Relaxed structures: Sr2ZrTiO6

In Sr2ZrTiO6, every Ti atom was replaced by Si, Mo, Sn or Hf. Each began in the structure of Sr2ZrTiO6, and the atoms and the lattice relaxed within its symmetry.

Sr2ZrMoO6 (P4/mmm), unstable to distortion according to a learned potential, relaxed in PBEsol (GPAW):
{"group": "P4/mmm", "cell": {"a": 4.022, "c": 8.144}, "sites": [["Mo", "1a", 0, 0, 0], ["O", "2e", 0, 0.5, 0.5], ["O", "2f", 0, 0.5, 0], ["O", "2g", 0, 0, 0.2453], ["Sr", "2h", 0.5, 0.5, 0.2461], ["Zr", "1b", 0, 0, 0.5]]}
